Computed properties of GaAl2Bi3 (Imm2)

GaAl2Bi3 was derived from GaAl2Sb3 (Imm2; itself made from AlSb by substitution) by replacing Sb by Bi.

We optimised the atoms and lattice with plane-wave r2SCAN in VASP, keeping the symmetry. For comparison we relaxed it with PBEsol (VASP) and the machine-learned potential SevenNet-l3i5+D3(BJ).

Computing times, on virtual CPUs of a shared server
Method | k-points | One run
r2SCAN (VASP) | 6×6×6 | not given
r2SCAN (GPAW) | 6×6×6 | 3 min on 8 CPUs
PBEsol (VASP) | 6×6×6 | not given
r2SCAN+rVV10 (VASP) | 6×6×6 | not given
SevenNet-l3i5+D3(BJ) | n/a | under 1 s on 1 CPU
One run is the wall time to compute the 6-atom cell from scratch, at fixed geometry with those k-points, plus any analysis of its bands, orbitals and charges, which differs between methods.

The crystal is orthorhombic (Imm2). Its primitive cell in extended XYZ format, in Å:
6
Lattice="0 0 -4.5087 0 6.3458 0 6.7478 3.1729 2.2543" pbc="T T T"
Al 2.248 6.349 0
Al 4.499 3.176 -2.254
Ga 0 3.173 -2.254
Bi 2.245 1.586 -2.254
Bi 4.502 4.759 0
Bi 0 4.753 0

Property | r2SCAN | PBEsol | SevenNet-l3i5+D3(BJ)
Formation energy (eV/atom) | −0.005 | 0.093 | 0.140
Volume per atom (Å³) | 32.18 | 31.93 | 32.42
Bulk modulus (GPa) | n/a | 43 | 41
Shear modulus (GPa) | n/a | 22 | 9
Debye temperature from elasticity (K) | n/a | 190 | 127
Highest TO phonon at Γ (cm⁻¹) | n/a | 279 | 239

It has no band gap in r2SCAN.

At 0 K, PBEsol finds no imaginary vibration at the zone centre.